Relaxed structures: Mo6C5

Films of Mo6C5 with (110) faces were cut to different thicknesses. Each has the bulk's composition, and bare surfaces. The in-plane lattice was held at the bulk's, and all atoms relaxed.

The (110) surface of Mo6C5 (C2/m), 4.4 Å film, relaxed in r2SCAN (VASP):
11
Lattice="5.3107 -0.0056 0 -0.9036 5.3236 0 0 0 16.6642" pbc="T T F"
Mo 0.926 2.245 6.761
C 1.759 4.029 6.792
Mo 3.464 0.467 7.417
C 4.401 2.551 7.445
Mo -0.123 4.562 8.078
C 1.756 1.206 8.332
Mo 2.732 3.174 8.586
Mo 0.048 1.945 9.247
C 3.518 5.179 9.219
Mo 2.586 0.167 9.903
C 0.85 3.707 9.872

The (110) surface of Mo6C5 (C2/m), 8.8 Å film, relaxed in r2SCAN (VASP):
22
Lattice="5.3107 -0.0056 0 -0.9036 5.3236 0 0 0 21.0627" pbc="T T F"
Mo 0.897 2.147 6.821
C 1.832 3.962 6.807
C 4.402 2.468 7.442
Mo 3.475 0.417 7.458
Mo 0.088 4.371 8.107
C 1.712 1.191 8.336
Mo 2.819 3.093 8.621
C 3.534 5.089 9.041
Mo -0.128 1.817 9.594
C 0.889 3.823 9.812
Mo 2.713 0.584 10.198
Mo 4.311 4.24 10.864
C 0.824 1.007 11.251
Mo 1.841 3.013 11.469
C 2.587 5.058 12.022
Mo 4.205 1.731 12.442
C 0.001 3.638 12.727
Mo 1.626 0.459 12.956
C 2.622 2.356 13.62
Mo 3.549 4.407 13.605
Mo 0.817 2.683 14.242
C -0.118 0.867 14.256

The (110) surface of Mo6C5 (C2/m), 13.2 Å film, relaxed in r2SCAN (VASP):
33
Lattice="5.3107 -0.0056 0 -0.9036 5.3236 0 0 0 25.4612" pbc="T T F"
Mo 0.889 2.164 6.848
C 1.821 3.973 6.854
Mo 3.458 0.432 7.506
C 4.393 2.468 7.463
Mo 0.07 4.358 8.167
C 1.693 1.187 8.353
Mo 2.802 3.085 8.697
C 3.538 5.089 9.056
Mo -0.105 1.812 9.596
C 0.916 3.809 9.835
Mo 2.708 0.55 10.234
Mo 4.297 4.283 10.911
C 0.868 0.982 11.287
Mo 1.807 2.985 11.528
C 2.61 4.961 12.007
Mo 4.337 1.675 12.346
C -0.043 3.624 12.731
Mo 1.792 0.243 13.115
C 2.616 2.28 13.454
Mo 3.419 4.256 13.933
C -0.049 0.942 14.174
Mo 0.929 2.959 14.55
Mo 3.421 1.368 15.228
C 4.31 3.433 15.626
Mo 0.923 0.111 15.865
C 1.688 2.153 16.406
Mo 2.423 4.157 16.765
C 4.436 0.731 17.109
Mo -0.155 2.889 17.294
Mo 2.671 1.485 17.956
C 0.832 4.773 17.998
C 3.404 3.268 18.607
Mo 4.336 5.077 18.613
